C14H4O12 (P-1)

This crystal was modelled from C14H4S12 (P-1) by replacing S by O.

r2SCAN+D3(BJ): meta-GGA DFT (our DFT code), gave the structure
G0W0@r2SCAN: many-body GW (VASP), at the r2SCAN+D3(BJ) geometry

Computing times, on virtual CPUs of a shared AMD EPYC server
Method | k-points | One run
r2SCAN+D3(BJ) (our DFT code) | 4×4×2 | 85 s on 1 CPU
r2SCAN+D3(BJ)-ATM (our DFT code) | 4×4×2 | 59 s on 1 CPU
HSE06+D3(BJ) (our DFT code) | 3×3×2 | 94 s on 2 CPUs
G0W0@r2SCAN (VASP) | 3×2×1 | not given
evGW@r2SCAN (VASP) | 3×2×1 | not given
One run is the wall time to compute the 30-atom cell from scratch, at fixed geometry with those k-points, plus any analysis of its bands, orbitals and charges, which differs between methods. Semilocal runs correct the energies, forces and stresses of HSE06+D3(BJ) (our DFT code) for a coarse k-mesh, and a single run's time leaves them out.

An atom moved by 1.5 Å as the cell relaxed, so its bonds may not be those that it was built with. The cell's proportions changed by 50% as it relaxed. The G0W0@r2SCAN gap is rough, as its basis and k-mesh aren't fully converged. The formation energy's elemental references include diamond-cubic C.

Triclinic, P-1 (No. 2), with a = 5.053 Å, b = 6.353 Å, c = 10.282 Å, α = 93.7°, β = 102.3°, γ = 106.6°
H 2i (0.537, 0.235, 0.5032), 2i (0.232, 0.389, 0.3655)
C 2i (0.260, 0.721, 0.4256), 2i (0.100, 0.172, 0.6789), 2i (0.469, 0.161, 0.8247), 2i (0.317, 0.903, 0.1087), 2i (0.055, 0.098, 0.0339), 2i (0.135, 0.520, 0.3556), 2i (0.219, 0.369, 0.7493)
O 2i (0.148, 0.900, 0.4163), 2i (0.247, 0.027, 0.7224), 2i (0.094, 0.760, 0.0068), 2i (0.295, 0.118, 0.1316), 2i (0.126, 0.548, 0.7389), 2i (0.544, 0.625, 0.1542)

Band gap (eV): r2SCAN+D3(BJ) gives 2.09, G0W0@r2SCAN gives 4.67
Formation energy (eV/atom): r2SCAN+D3(BJ) gives −0.224
Volume per atom (Å³): r2SCAN+D3(BJ) gives 10.21
Harmonic-mean hole mass (m_e): r2SCAN+D3(BJ) gives 1.79

In r2SCAN+D3(BJ) the gap is indirect; the valence edge is mainly O p and C p; the conduction edge is mainly C p. evGW@r2SCAN tends to overestimate gaps. The self-consistent evGW@r2SCAN in the program VASP gives a band gap of 5.20 eV.